Computed properties of HgSnBiSb (I212121)

This crystal was modelled from ZnSnAs2 (I-42d) by replacing Zn by Hg, then replacing 50% of the As by Bi in an ordered pattern, then replacing As by Sb.

Method
The geometry is from r2SCAN (our DFT code, 500 eV cutoff) under symmetry constraints. Values from the machine-learned potential PET-OMat-S, OFR2 (VASP) and the hybrid HISS (our DFT code) follow a separate relaxation.

Computing times, on virtual CPUs of a shared AMD EPYC server
Method | k-points | One run
r2SCAN (our DFT code) | 8×8×8 | 3.8 min on 2 CPUs
OFR2 (VASP) | 8×8×8 | not given
r2SCAN+SOC (our DFT code) | 8×8×8 | 2.4 min on 12 CPUs
HSE06 (our DFT code) | 7×7×7 | 1.7 min on 16 CPUs
HISS (our DFT code) | 7×7×7 | 2.2 min on 16 CPUs
PET-OMat-S | n/a | under 1 s on 1 CPU
One run is the wall time to compute the 8-atom cell from scratch, at fixed geometry with those k-points, plus any analysis of its bands, orbitals and charges, which differs between methods.

HISS tends to make a metal's bands too wide and its moments too large, so a GGA is often nearer to measurement. OFR2 is an orbital-free form of r2SCAN, made for metals, which takes the density's Laplacian in place of the kinetic energy density. HISS is a doubly range-separated hybrid on PBE, with exact exchange only at middle range. The density of states is a broadened average over interpolated bands, and can be 20% or more from the value at the Fermi level itself.

Structure
The crystal is orthorhombic (I212121). Its primitive cell in extended XYZ format, in Å:
8
Lattice="-3.2921 3.3567 6.6259 3.2921 -3.3567 6.6259 3.2921 3.3567 -6.6259" pbc="T T T"
Hg 0 3.357 3.508
Hg 0 0 13.057
Sb 1.646 1.622 4.969
Sb 1.646 1.734 -1.656
Bi 1.771 -1.678 8.282
Bi 1.521 5.035 1.656
Sn 3.292 0 3.274
Sn 0 0 6.664

Properties
Method | Formation energy (eV/atom) | Volume per atom (Å³) | Density of states at E_F (states/eV per atom) | Highest phonon at Γ (cm⁻¹)
r2SCAN | 0.062 | 36.61 | 0.07 | 167
PET-OMat-S | 0.087 | 38.31 | n/a | 157
OFR2 | 0.080 | 35.71 | 0.09 | n/a
HISS | n/a | 35.63 | n/a | n/a

It has no band gap in r2SCAN.

Stability
At 0 K, r2SCAN finds a vibration that is very soft or unstable, though local-orbital LDA in the program CP2K finds no imaginary vibration at the zone centre. In r2SCAN it is unstable against its elements.